Relaxed structures: Pb2AlTaO6

One point defect at a time was put into Pb2AlTaO6: O vacancy; Al vacancy; Ta-on-Pb antisite. The perfect cell has 40 atoms. Its lattice was held, and the atoms relaxed.

Pb2AlTaO6 (R-3), relaxed in vdW-DF3-opt1 (Quantum ESPRESSO):
{"group": "R-3", "cell": {"a": 5.546, "c": 13.584}, "sites": [["Al", "3a", 0, 0, 0], ["O", "18f", 0.0051, 0.5021, 0.7487], ["Pb", "6c", 0, 0, 0.25], ["Ta", "3b", 0, 0, 0.5]]}

A neutral O vacancy in Pb2AlTaO6 (R-3), 40-atom cell, relaxed in PBEsol (our DFT code):
39
Lattice="0 6.3912 4.5192 5.535 3.1956 -4.5192 -5.535 3.1956 -4.5192" pbc="T T T"
Ta -2.677 4.861 -6.833
O 1.359 4.038 -5.584
O -1.396 8.774 -5.608
O 1.404 8.754 -5.622
Pb 0.13 6.453 -5.437
Al 5.526 3.191 -4.512
Pb -2.824 4.757 -3.488
O -0.061 4.737 -3.356
Pb 2.645 4.98 -3.402
O -1.403 7.189 -3.395
O 4.073 7.178 -3.39
Pb 0.049 9.502 -3.402
O 2.68 9.49 -3.357
Ta 5.527 6.369 -2.272
Ta 2.762 11.173 -2.272
Ta -0.093 6.347 -2.173
O 0.075 8.036 -1.191
Pb 2.744 7.97 -1.189
Pb 0.064 3.083 -1.137
O -2.736 3.241 -1.141
O 2.736 3.207 -1.093
O -1.411 5.61 -1.053
O 1.42 5.602 -1.149
Pb -2.848 8.127 -1.144
O -1.389 10.343 -1.102
Al -2.715 4.825 -0.041
Al 2.765 4.794 0.001
Al -0.003 9.581 -0.001
O 0.028 1.587 1.075
O 1.389 4.008 1.092
O 2.738 6.353 1.132
O -1.364 8.73 1.059
O -4.142 8.798 1.072
O 1.336 8.77 1.124
O 4.189 8.783 1.063
Pb 0.094 6.435 1.261
O 0.026 4.826 3.371
O -1.336 7.177 3.364
O 1.365 7.171 3.393

A neutral O vacancy in Pb2AlTaO6 (R-3), 40-atom cell, relaxed in r2SCAN (our DFT code):
39
Lattice="0 6.4065 4.53 5.5482 3.2032 -4.53 -5.5482 3.2032 -4.53" pbc="T T T"
O 1.361 4.044 -5.602
O -1.413 8.799 -5.636
O 1.394 8.756 -5.624
Pb 0.144 6.476 -5.417
Al 5.539 3.203 -4.519
Pb -2.816 4.783 -3.49
O -0.083 4.725 -3.354
Pb 2.617 5.045 -3.402
O -1.393 7.206 -3.416
O 4.095 7.194 -3.414
O 2.676 9.496 -3.359
Pb 0.044 9.588 -3.406
Ta 2.862 1.68 -2.317
Ta 5.539 6.37 -2.28
Ta -0.092 6.375 -2.174
O -2.733 3.244 -1.156
Pb 2.772 8.017 -1.178
O 0.083 8.053 -1.204
Pb -2.861 8.165 -1.151
Pb 0.063 3.118 -1.139
O 2.739 3.205 -1.09
O -1.424 5.621 -1.076
O 1.404 5.596 -1.139
O -1.396 10.359 -1.112
Al -2.706 4.849 -0.052
Al 2.773 4.809 0.003
Al -0.004 9.604 0.001
O 0.037 1.587 1.074
O 1.404 4.006 1.108
O 2.747 6.366 1.135
O -1.368 8.73 1.053
O -4.153 8.8 1.068
O 1.34 8.78 1.122
O 4.202 8.785 1.062
Pb 0.106 6.453 1.272
Ta -2.772 7.994 2.251
O 0.022 4.824 3.382
O -1.341 7.176 3.364
O 1.368 7.171 3.394

A neutral Al vacancy in Pb2AlTaO6 (R-3), 40-atom cell, relaxed in PBEsol (our DFT code):
{"group": "R-3", "cell": {"a": 11.07, "c": 13.558}, "sites": [["Al", "9e", 0, 0.5, 0], ["O", "18f", 0.0081, 0.277, 0.7373], ["O", "18f", 0.0113, 0.2299, 0.2421], ["O", "18f", 0.0452, 0.1728, 0.9135], ["O", "18f", 0.0773, 0.9047, 0.4176], ["Pb", "6c", 0, 0, 0.203], ["Pb", "18f", 0.0063, 0.5046, 0.2559], ["Ta", "3b", 0, 0, 0.5], ["Ta", "9d", 0, 0.5, 0.5]]}

A neutral Al vacancy in Pb2AlTaO6 (R-3), 40-atom cell, relaxed in vdW-DF3-opt1 (Quantum ESPRESSO):
{"group": "R-3", "cell": {"a": 11.092, "c": 13.584}, "sites": [["Al", "9e", 0, 0.5, 0], ["O", "18f", 0.009, 0.2758, 0.7365], ["O", "18f", 0.0127, 0.2344, 0.2409], ["O", "18f", 0.0465, 0.1728, 0.9134], ["O", "18f", 0.0797, 0.9078, 0.417], ["Pb", "6c", 0, 0, 0.2123], ["Pb", "18f", 0.0027, 0.5029, 0.2555], ["Ta", "3b", 0, 0, 0.5], ["Ta", "9d", 0, 0.5, 0.5]]}

A neutral Al vacancy in Pb2AlTaO6 (R-3), 40-atom cell, relaxed in r2SCAN (our DFT code):
{"group": "R-3", "cell": {"a": 11.096, "c": 13.59}, "sites": [["Al", "9e", 0, 0.5, 0], ["O", "18f", 0.0076, 0.7315, 0.7377], ["O", "18f", 0.0106, 0.7804, 0.2428], ["O", "18f", 0.0467, 0.8741, 0.9128], ["O", "18f", 0.0774, 0.1726, 0.4177], ["Pb", "6c", 0, 0, 0.2016], ["Pb", "18f", 0.0066, 0.5022, 0.2562], ["Ta", "3b", 0, 0, 0.5], ["Ta", "9d", 0, 0.5, 0.5]]}

A neutral Ta-on-Pb antisite in Pb2AlTaO6 (R-3), 40-atom cell, spin-polarized, relaxed in PBEsol (our DFT code):
{"group": "R3", "cell": {"a": 11.07, "c": 13.558}, "sites": [["Al", "3a", 0, 0, 0.0103], ["Al", "9b", 0.1671, 0.3376, 0.3324], ["O", "9b", 0.0018, 0.2727, 0.7423], ["O", "9b", 0.0054, 0.2391, 0.2457], ["O", "9b", 0.0525, 0.1512, 0.9123], ["O", "9b", 0.062, 0.6683, 0.9184], ["O", "9b", 0.0723, 0.9009, 0.4117], ["O", "9b", 0.1389, 0.6777, 0.4191], ["O", "9b", 0.1668, 0.1046, 0.0816], ["O", "9b", 0.1729, 0.0748, 0.5764], ["Pb", "3a", 0, 0, 0.2533], ["Pb", "9b", 0.009, 0.5055, 0.2538], ["Pb", "9b", 0.1647, 0.3384, 0.0867], ["Ta", "3a", 0, 0, 0.5002], ["Ta", "3a", 0, 0, 0.7997], ["Ta", "9b", 0.0047, 0.5007, 0.4984]]}

A neutral Ta-on-Pb antisite in Pb2AlTaO6 (R-3), 40-atom cell, spin-polarized, relaxed in r2SCAN (our DFT code):
{"group": "R3", "cell": {"a": 11.096, "c": 13.59}, "sites": [["Al", "3a", 0, 0, 0.99], ["Al", "9b", 0.0027, 0.5001, 0.0007], ["O", "9b", 0.001, 0.7324, 0.7492], ["O", "9b", 0.0081, 0.7898, 0.2507], ["O", "9b", 0.0638, 0.3965, 0.924], ["O", "9b", 0.0658, 0.8988, 0.9192], ["O", "9b", 0.0761, 0.1729, 0.4228], ["O", "9b", 0.0966, 0.4259, 0.4204], ["O", "9b", 0.1543, 0.0579, 0.0866], ["O", "9b", 0.1694, 0.0954, 0.5886], ["Pb", "3a", 0, 0, 0.7442], ["Pb", "9b", 0.0053, 0.4981, 0.2464], ["Pb", "9b", 0.1686, 0.8267, 0.0787], ["Ta", "3a", 0, 0, 0.1993], ["Ta", "3a", 0, 0, 0.4984], ["Ta", "9b", 0.1674, 0.3375, 0.8356]]}
